Ti4Ni3PtGe4 (P-43m)

Ti4Ni3PtGe4 was modelled from TiPtGe (F-43m) by replacing 75% of the Pt by Ni in an ordered pattern.

VASP relaxed the cell in PBEsol, with PBE PAW potentials (Ti_sv, Ni, Ge_d, Pt), a 500 eV cutoff, Gaussian smearing of 0.02 eV.

Computing times, on virtual CPUs of a shared Intel Xeon server
Method | k-points | One run
PBEsol (VASP) | 4×4×4 | 1.7 min on 1 CPU
One run is the wall time to compute the 12-atom cell from scratch, at fixed geometry with those k-points, plus any analysis of its bands, orbitals and charges, which differs between methods.

The properties listed below are for a state with no moment on Ni. Spin-orbit coupling is left out of the properties listed below, though the crystal holds Pt. The thermal expansion is from quasi-harmonic theory to first order, for the perfect crystal. Against 85 measured crystals, PBEsol's mean coefficient was typically 8% off in insulators and 12% in metals, mostly too low, and one time in ten a quarter off or more. The phonons were computed in supercells, with k-meshes of their own.

The crystal is cubic (P-43m). Its primitive cell in extended XYZ format, in Å:
12
Lattice="5.6824 0 0 0 -5.6824 0 0 0 -5.6824" pbc="T T T"
Ti 0.044 -5.638 -5.638
Ti 0.044 -2.885 -2.885
Ti 2.797 -5.638 -2.885
Ti 2.797 -2.885 -5.638
Ge 2.806 -2.877 -2.877
Ge 2.806 -5.647 -5.647
Ge 0.035 -2.877 -5.647
Ge 0.035 -5.647 -2.877
Pt 4.262 -1.421 -1.421
Ni 4.262 -4.262 -4.262
Ni 1.421 -1.421 -4.262
Ni 1.421 -4.262 -1.421

Method | Band gap (eV) | Formation energy (eV/atom) | Volume per atom (Å³) | Mean linear thermal expansion coefficient at 300 K (10⁻⁶/K)
PBEsol | 0.31 | −0.763 | 15.29 | 7.77

In PBEsol the gap is direct in this ordered cell; the valence edge is mainly Ti d; the conduction edge is mainly Ni d and Ti d.

At 0 K, PBEsol finds no imaginary vibration at the zone centre. Its PBEsol energy of mixing from TiPtGe and TiNiGe in the F-43m structure is +18 meV/atom.